Relaxed structures: In2Ga3As5

Films of In2Ga3As5 with (010) faces were cut to different thicknesses. Each has the bulk's composition, and bare surfaces. Indices refer to the conventional cell of the ordered crystal (Cm). On the cubic axes of the simpler crystal in which Ga and In aren't told apart, (010) is of the type {110}. The in-plane lattice was held at the bulk's, and all atoms relaxed.

The (010) surface of In2Ga3As5 (Cm), 4.1 Å film, relaxed in r2SCAN (VASP):
20
Lattice="12.4143 -0.0052 0 -2.8079 9.7371 0 0 0 15.0602" pbc="T T F"
As 2.834 3.38 6.072
As -1.298 8.995 6.098
As 9.86 5.212 6.295
As 4.406 7.393 6.299
As 8.53 1.417 6.507
In 3.206 0.994 7.08
Ga -0.92 6.824 7.119
In 4.576 4.944 7.228
Ga 10.167 3.036 7.335
Ga 5.969 8.897 7.401
Ga 1.166 4.032 7.659
Ga 2.556 7.908 7.725
In 12.187 0.073 7.832
Ga 6.691 1.953 7.942
In 8.009 5.859 7.981
As 0.919 6.289 8.553
As 5.057 0.346 8.765
As -0.397 2.527 8.761
As 6.313 4.124 8.962
As 7.638 8.246 8.988

The (010) surface of In2Ga3As5 (Cm), 4.1 Å film, relaxed in PBEsol (VASP):
20
Lattice="12.3853 -0.0001 0 -2.7974 9.7191 0 0 0 15.0602" pbc="T T F"
As 2.833 3.374 6.062
As -1.289 8.979 6.092
As 9.843 5.209 6.29
As 4.402 7.377 6.283
As 8.517 1.416 6.481
In 3.193 0.996 7.091
Ga -0.916 6.815 7.141
In 4.56 4.939 7.241
Ga 10.143 3.034 7.344
Ga 5.954 8.886 7.407
Ga 1.16 4.026 7.653
Ga 2.551 7.894 7.716
In 12.151 0.079 7.82
Ga 6.676 1.955 7.92
In 7.987 5.855 7.969
As 0.926 6.276 8.579
As 5.049 0.35 8.771
As -0.392 2.518 8.777
As 6.303 4.119 8.968
As 7.627 8.234 8.998

The (010) surface of In2Ga3As5 (Cm), 6.2 Å film, relaxed in r2SCAN (VASP):
30
Lattice="12.4143 -0.0052 0 -2.8079 9.7371 0 0 0 17.1204" pbc="T T F"
As 9.79 5.279 6.212
As -1.44 9.027 6.172
As 8.31 1.517 6.347
As 2.508 3.462 6.274
As 4.035 7.502 6.307
In 3.239 1.003 6.784
In 4.556 4.987 6.8
Ga 10.172 2.992 6.926
Ga -0.847 6.795 6.898
Ga 5.9 8.925 6.925
As 5.111 0.416 8.56
Ga 7.17 1.832 8.56
As -0.496 2.441 8.56
Ga 1.56 3.862 8.56
As 6.37 4.186 8.56
In 8.529 5.709 8.56
As 0.899 6.283 8.56
Ga 2.953 7.764 8.56
As 7.592 8.219 8.56
In -2.561 9.602 8.56
Ga 10.172 2.992 10.194
Ga -0.847 6.795 10.223
Ga 5.9 8.925 10.195
In 3.239 1.003 10.337
In 4.556 4.987 10.321
As 8.31 1.517 10.774
As 2.508 3.462 10.846
As 4.035 7.502 10.813
As 9.79 5.279 10.909
As -1.44 9.027 10.948

The (010) surface of In2Ga3As5 (Cm), 6.2 Å film, relaxed in PBEsol (VASP):
30
Lattice="12.3853 -0.0001 0 -2.7974 9.7191 0 0 0 17.1204" pbc="T T F"
As 9.761 5.277 6.206
As -1.445 9.016 6.168
As 8.282 1.519 6.34
As 2.495 3.461 6.271
As 4.022 7.492 6.301
In 3.219 1.007 6.807
In 4.541 4.982 6.825
Ga 10.144 2.99 6.943
Ga -0.848 6.787 6.914
Ga 5.889 8.91 6.942
As 5.105 0.415 8.56
Ga 7.171 1.822 8.56
As -0.481 2.433 8.56
Ga 1.574 3.856 8.56
As 6.369 4.178 8.56
In 8.535 5.692 8.56
As 0.911 6.274 8.56
Ga 2.968 7.747 8.56
As 7.595 8.199 8.56
In -2.534 9.579 8.56
Ga 10.144 2.99 10.178
Ga -0.848 6.787 10.206
Ga 5.889 8.91 10.179
In 3.219 1.007 10.313
In 4.541 4.982 10.295
As 8.282 1.519 10.781
As 2.495 3.461 10.85
As 4.022 7.492 10.819
As 9.761 5.277 10.915
As -1.445 9.016 10.953

The (010) surface of In2Ga3As5 (Cm), 8.2 Å film, relaxed in r2SCAN (VASP):
40
Lattice="12.4143 -0.0052 0 -2.8079 9.7371 0 0 0 19.1805" pbc="T T F"
As -1.424 9.033 6.131
As 9.812 5.277 6.163
As 8.315 1.509 6.346
As 2.485 3.461 6.256
As 4.035 7.497 6.299
In 3.189 1.024 6.901
In 4.486 4.996 6.925
Ga 10.117 3.019 7.02
Ga -0.899 6.819 6.979
Ga 5.845 8.941 7.044
Ga 1.432 3.902 8.443
In 8.42 5.767 8.37
In -2.682 9.668 8.381
Ga 7.093 1.851 8.464
Ga 2.859 7.773 8.454
As 5.073 0.424 8.605
As -0.588 2.479 8.647
As 6.328 4.19 8.584
As 0.825 6.313 8.624
As 7.524 8.25 8.64
As 2.721 3.384 10.54
As 4.215 7.345 10.533
As 8.436 1.442 10.557
As 9.876 5.29 10.576
As -1.283 9.061 10.596
Ga 10.47 2.902 10.727
Ga -0.519 6.722 10.716
Ga 6.235 8.768 10.738
In 3.617 0.901 10.811
In 4.929 4.796 10.799
Ga 1.041 4.075 12.137
Ga 6.712 1.948 12.201
Ga 2.506 7.891 12.16
In 12.098 0.125 12.255
In 7.992 5.89 12.279
As 0.704 6.381 12.835
As 11.646 2.625 12.882
As 7.288 8.327 12.924
As 5.009 0.411 13.018
As 6.187 4.161 13.05

The (010) surface of In2Ga3As5 (Cm), 8.2 Å film, relaxed in PBEsol (VASP):
40
Lattice="12.3853 -0.0001 0 -2.7974 9.7191 0 0 0 19.1805" pbc="T T F"
As -1.422 9.019 6.131
As 9.787 5.274 6.158
As 8.294 1.512 6.332
As 2.475 3.458 6.256
As 4.022 7.483 6.288
In 3.167 1.027 6.934
Ga 10.089 3.022 7.044
In 4.468 4.992 6.955
Ga -0.902 6.809 7.004
Ga 5.828 8.926 7.056
Ga 1.437 3.895 8.447
In 8.413 5.76 8.369
Ga 2.86 7.755 8.45
In -2.664 9.649 8.383
Ga 7.084 1.848 8.455
As 5.066 0.424 8.613
As 6.322 4.186 8.592
As 0.831 6.301 8.639
As 7.518 8.236 8.645
As -0.579 2.472 8.662
As 8.422 1.441 10.542
As 2.724 3.377 10.536
As 4.215 7.331 10.519
As 9.86 5.283 10.567
As -1.269 9.046 10.589
Ga 10.452 2.895 10.731
Ga -0.507 6.708 10.725
Ga 6.231 8.755 10.733
In 3.619 0.901 10.811
In 4.927 4.79 10.797
Ga 1.035 4.067 12.125
Ga 2.498 7.881 12.137
In 12.059 0.132 12.226
Ga 6.69 1.949 12.177
In 7.961 5.887 12.247
As 0.703 6.372 12.848
As 11.613 2.623 12.893
As 7.269 8.318 12.924
As 4.993 0.415 13.022
As 6.169 4.159 13.05
